Computed properties of MnZnF4 (I41/a)

MnZnF4 was modelled from CaZnF4 (I41/a) by replacing Ca by Mn.

We optimised the atoms and lattice with plane-wave PBE in VASP, keeping the symmetry. For comparison we relaxed it with the machine-learned potential PET-OMat-S.

Computing times, on virtual CPUs of a shared server
Method | k-points | One run
PBE (VASP) | 7×7×7 | 3 min on 8 CPUs
PET-OMat-S | n/a | under 1 s on 1 CPU
One run is the wall time to compute the 12-atom cell from scratch, at fixed geometry with those k-points, plus any analysis of its bands, orbitals and charges, which differs between methods.

The formation energy's elemental references include antiferromagnetic fcc Mn. Bulk MnZnF4 was computed with parallel spins. At its relaxed geometry under PBE, one antiparallel start ends about 15 meV per magnetic atom lower, so the moment, gap and stability given are not the ground state's.

The crystal is tetragonal (I41/a). Its primitive cell in extended XYZ format, in Å:
12
Lattice="2.5806 -2.5806 -5.4977 -2.5806 2.5806 -5.4977 2.5806 2.5806 5.4977" pbc="T T T"
F 3.943 1.077 1.823
F -1.077 1.363 -6.423
F 3.658 1.218 -0.926
F -1.363 1.504 -3.675
F 1.363 1.077 -4.572
F 1.504 1.363 -7.321
F 1.077 1.218 -1.823
F 1.218 1.504 0.926
Mn 2.581 0 -2.749
Mn 0 0 0
Zn 0 2.581 -2.749
Zn 0 0 -5.498

Mn has 8 F at 2.15 to 2.44 Å; Zn has 4 F at 1.97 Å.

Property | PBE | PET-OMat-S
Band gap (eV) | 1.59 | n/a
Formation energy (eV/atom) | −2.286 | n/a
Spin moment per atom (μB) | 0.83 | n/a
Volume per atom (Å³) | 12.20 | 12.19
Harmonic-mean electron mass (m_e) | 0.457 | n/a

In PBE the valence edge is mainly Mn d and F p; the conduction edge is mainly Zn s, F s and Mn s.

At 0 K, PET-OMat-S finds it unstable against strain.